Computed properties of Rb3NaI4 (Cmmm)

Rb3NaI4 was modelled from Rb3InI4 (Cmmm) by replacing In by Na.

Method
Structure relaxed by r2SCAN in our DFT code. Also run on that structure: the hybrid HSE06 (VASP). Relaxed separately: PBEsol (our DFT code).

Computing times, on virtual CPUs of a shared AMD EPYC server
Method | k-points | One run
r2SCAN (our DFT code) | 3×3×6 | 56 s on 1 CPU
PBEsol (our DFT code) | 3×3×6 | 28 s on 1 CPU
SCAN (VASP) | 3×3×6 | not given
TASK (VASP) | 3×3×6 | not given
SOGGA11-X (VASP) | 2×2×3 | not given
HSE06 (VASP) | 2×2×3 | not given
One run is the wall time to compute the 8-atom cell from scratch, at fixed geometry with those k-points, plus any analysis of its bands, orbitals and charges, which differs between methods.

Spin-orbit coupling is left out of the properties listed below, though the crystal holds I. The formation energy's elemental references include the I2 molecule.

Structure
{"space_group": "Cmmm (No. 65)", "abc_angstrom": [10.202, 14.365, 5.071], "angles": [90, 90, 90], "sites": [["Rb", "2a", 0, 0, 0], ["Rb", "4f", 0.25, 0.25, 0.5], ["Na", "2b", 0, 0.5, 0], ["I", "4h", 0.2722, 0, 0.5], ["I", "4i", 0, 0.2638, 0]]}

Stability
At 0 K, r2SCAN finds no imaginary vibration at the zone centre.

Properties
Band gap (eV): r2SCAN gives 4.26, HSE06 gives 4.62, PBEsol gives 3.58
Formation energy (eV/atom): r2SCAN gives −1.762, PBEsol gives −1.569
Volume per atom (Å³): r2SCAN gives 46.45, PBEsol gives 44.55
Mean static permittivity: r2SCAN gives 6.8, PBEsol gives 7.1
Bulk modulus (GPa): PBEsol gives 12
Harmonic-mean electron mass (m_e): r2SCAN gives 0.340, PBEsol gives 0.316

In r2SCAN the gap is direct; the valence edge is mainly I p; the conduction edge is mainly Rb s and I s. TASK in the program VASP disagrees on the band gap, giving 6.75 eV. SOGGA11-X typically makes a semiconductor's gap 1.6 eV too wide. The hybrid SOGGA11-X in the program VASP disagrees on the band gap, giving 6.03 eV.